Relaxed structures: Al2TiO5

In Al2TiO5, a fraction x of the Ti atoms was replaced by Hf. Every composition used one cell of 16 atoms with 2 of these sites, and the atoms and the lattice relaxed.

Al4HfTiO10 (Amm2), relaxed in r2SCAN:
{"group": "Amm2", "cell": {"a": 9.951, "b": 3.609, "c": 9.437}, "sites": [["Al", "4c", 0.1908, 0, 0.8614], ["Al", "4c", 0.2937, 0, 0.1386], ["Hf", "2b", 0.5, 0, 0.8139], ["O", "2a", 0, 0, 0.7643], ["O", "2b", 0.5, 0, 0.2219], ["O", "4c", 0.1278, 0, 0.045], ["O", "4c", 0.1791, 0, 0.3123], ["O", "4c", 0.3076, 0, 0.6899], ["O", "4c", 0.3571, 0, 0.9599], ["Ti", "2a", 0, 0, 0.1856]]}

Al4HfTiO10 (Amm2), relaxed in r2SCAN+D3(BJ):
{"group": "Amm2", "cell": {"a": 9.915, "b": 3.603, "c": 9.411}, "sites": [["Al", "4c", 0.1905, 0, 0.8615], ["Al", "4c", 0.294, 0, 0.1386], ["Hf", "2b", 0.5, 0, 0.8132], ["O", "2a", 0, 0, 0.7652], ["O", "2b", 0.5, 0, 0.2207], ["O", "4c", 0.1277, 0, 0.0452], ["O", "4c", 0.1792, 0, 0.3128], ["O", "4c", 0.3073, 0, 0.6895], ["O", "4c", 0.3573, 0, 0.9597], ["Ti", "2a", 0, 0, 0.1863]]}

Al2HfO5 (Cmcm), unstable to distortion according to a learned potential, relaxed in r2SCAN:
{"group": "Cmcm", "cell": {"a": 3.634, "b": 9.515, "c": 10.216}, "sites": [["Al", "8f", 0, 0.1368, 0.5474], ["Hf", "4c", 0, 0.1881, 0.25], ["O", "4c", 0, 0.2224, 0.75], ["O", "8f", 0, 0.0403, 0.1127], ["O", "8f", 0, 0.3102, 0.0618]]}

Al2HfO5 (Cmcm), unstable to distortion according to a learned potential, relaxed in r2SCAN+D3(BJ):
{"group": "Cmcm", "cell": {"a": 3.628, "b": 9.493, "c": 10.176}, "sites": [["Al", "8f", 0, 0.1367, 0.5478], ["Hf", "4c", 0, 0.1888, 0.25], ["O", "4c", 0, 0.2212, 0.75], ["O", "8f", 0, 0.0405, 0.1129], ["O", "8f", 0, 0.3107, 0.0616]]}

Al2HfO5 (Cmcm), unstable to distortion according to a learned potential, relaxed in HSE06:
{"group": "Cmcm", "cell": {"a": 3.636, "b": 9.507, "c": 10.226}, "sites": [["Al", "8f", 0, 0.1368, 0.5467], ["Hf", "4c", 0, 0.1878, 0.25], ["O", "4c", 0, 0.2235, 0.75], ["O", "8f", 0, 0.04, 0.1125], ["O", "8f", 0, 0.3095, 0.062]]}
